Relaxed structures: Co3PtSi4

The amount of Ni in Co3PtSi4 was varied, by putting it in place of one Si atom (next to 6 Co, 1 Pt and 6 Si) in cells of 32, 16 and 8 atoms. In each cell the atoms and the lattice relaxed.

Co3PtSi4 (R3), relaxed in TPSS (VASP):
{"group": "R3", "cell": {"a": 6.356, "c": 7.91}, "sites": [["Co", "9b", 0.0336, 0.7661, 0.1142], ["Pt", "3a", 0, 0, 0.6455], ["Si", "3a", 0, 0, 0.3294], ["Si", "9b", 0.0976, 0.4047, 0.5608]]}

Ni substituting for Si (next to 6 Co, 1 Pt and 6 Si) in Co3PtSi4 (R3), 6.25% Ni, relaxed in PBEsol (our DFT code):
{"group": "R3", "cell": {"a": 12.636, "c": 7.95}, "sites": [["Co", "9b", 0.0478, 0.2074, 0.4597], ["Co", "9b", 0.0501, 0.7025, 0.4447], ["Co", "9b", 0.1399, 0.0189, 0.0985], ["Co", "9b", 0.1513, 0.4513, 0.4482], ["Ni", "3a", 0, 0, 0.3273], ["Pt", "3a", 0, 0, 0.6495], ["Pt", "9b", 0.1654, 0.8307, 0.9771], ["Si", "9b", 0.0154, 0.8823, 0.8905], ["Si", "9b", 0.0177, 0.386, 0.8965], ["Si", "9b", 0.0343, 0.8359, 0.2383], ["Si", "9b", 0.1648, 0.8299, 0.6634], ["Si", "9b", 0.1831, 0.7161, 0.2243]]}

Ni substituting for Si (next to 6 Co, 1 Pt and 6 Si) in Co3PtSi4 (R3), 12.5% Ni, spin-polarized, relaxed in PBEsol (our DFT code):
{"group": "R3", "cell": {"a": 6.287, "c": 16.108}, "sites": [["Co", "9b", 0.0913, 0.4231, 0.2267], ["Co", "9b", 0.1109, 0.3981, 0.7167], ["Ni", "3a", 0, 0, 0.1706], ["Pt", "3a", 0, 0, 0.3349], ["Pt", "3a", 0, 0, 0.8147], ["Si", "3a", 0, 0, 0.6648], ["Si", "9b", 0.0524, 0.7733, 0.9423], ["Si", "9b", 0.0768, 0.6759, 0.1193]]}

Ni substituting for Si (next to 6 Co, 1 Pt and 6 Si) in Co3PtSi4 (R3), 25% Ni, spin-polarized, relaxed in PBEsol (our DFT code):
{"group": "R3", "cell": {"a": 6.231, "c": 8.156}, "sites": [["Co", "9b", 0.0266, 0.7687, 0.1088], ["Ni", "3a", 0, 0, 0.3388], ["Pt", "3a", 0, 0, 0.6528], ["Si", "9b", 0.0842, 0.3964, 0.5607]]}
